Relaxed structures: HoVO4

Films of HoVO4 with (110) faces were cut to different thicknesses. Each has the bulk's composition, and bare surfaces. The in-plane lattice was held at the bulk's, and all atoms relaxed.

HoVO4 (I41/amd), spin-polarized, relaxed in PBEsol:
{"group": "I4_1/amd", "origin": 2, "cell": {"a": 7.102, "c": 6.216}, "sites": [["Ho", "4b", 0, 0.25, 0.375], ["O", "16h", 0, 0.0649, 0.6996], ["V", "4a", 0, 0.25, 0.875]]}

HoVO4 (I41/amd), spin-polarized, relaxed in r2SCAN:
{"group": "I4_1/amd", "origin": 2, "cell": {"a": 7.098, "c": 6.283}, "sites": [["Ho", "4b", 0, 0.25, 0.375], ["O", "16h", 0, 0.0646, 0.7019], ["V", "4a", 0, 0.25, 0.875]]}

The (110) surface of HoVO4 (I41/amd), 5.0 Å film, spin-polarized, relaxed in PBEsol:
12
Lattice="5.906 -0.0001 0 -2.6348 5.2858 0 0 0 17.3697" pbc="T T F"
O 1.282 0.656 6.448
O 1.989 4.63 6.448
V 0 0 7.321
Ho 1.636 2.643 7.572
O -0.314 1.45 8.266
O 3.585 3.835 8.266
O 2.639 1.45 9.104
O 0.632 3.835 9.104
Ho -1.317 2.643 9.798
V 2.953 0 10.049
O 4.235 0.656 10.922
O -0.964 4.63 10.922

The (110) surface of HoVO4 (I41/amd), 5.0 Å film, spin-polarized, relaxed in r2SCAN:
12
Lattice="5.9214 0.0305 0 -2.6143 5.3132 0 0 0 17.3697" pbc="T T F"
O 1.282 0.653 6.437
O 2.026 4.691 6.437
V 0 0 7.308
Ho 1.654 2.672 7.567
O -0.314 1.461 8.249
O 3.621 3.882 8.249
O 2.646 1.476 9.121
O 0.661 3.867 9.121
Ho -1.307 2.657 9.803
V 2.961 0.015 10.061
O 4.242 0.668 10.933
O -0.935 4.676 10.933

The (110) surface of HoVO4 (I41/amd), 7.5 Å film, spin-polarized, relaxed in PBEsol:
18
Lattice="5.906 -0.0001 0 -2.6348 5.2858 0 0 0 19.8807" pbc="T T F"
O 1.29 0.663 6.471
O 1.982 4.623 6.471
V 0 0 7.348
Ho 1.636 2.643 7.536
O -0.301 1.438 8.301
O 3.572 3.848 8.301
O 2.725 1.417 9.021
O 0.546 3.869 9.021
V 2.953 0 9.94
Ho -1.317 2.643 9.94
O 4.323 0.428 10.86
O -1.051 4.858 10.86
O 0.215 2.271 11.58
O 3.057 3.015 11.58
Ho 0 0 12.345
V 1.636 2.643 12.533
O 1.618 1.193 13.41
O 1.653 4.093 13.41

The (110) surface of HoVO4 (I41/amd), 7.5 Å film, spin-polarized, relaxed in r2SCAN:
18
Lattice="5.9214 0.0305 0 -2.6143 5.3132 0 0 0 19.8807" pbc="T T F"
O 1.289 0.666 6.461
O 2.018 4.678 6.461
V 0 0 7.336
Ho 1.654 2.672 7.523
O -0.298 1.436 8.295
O 3.605 3.908 8.295
O 2.733 1.437 9.028
O 0.574 3.907 9.028
V 2.961 0.015 9.94
Ho -1.307 2.657 9.94
O 4.335 0.446 10.853
O -1.028 4.898 10.853
O 0.235 2.298 11.586
O 3.072 3.046 11.586
Ho 0 0 12.357
V 1.654 2.672 12.545
O 1.633 1.221 13.419
O 1.675 4.123 13.419
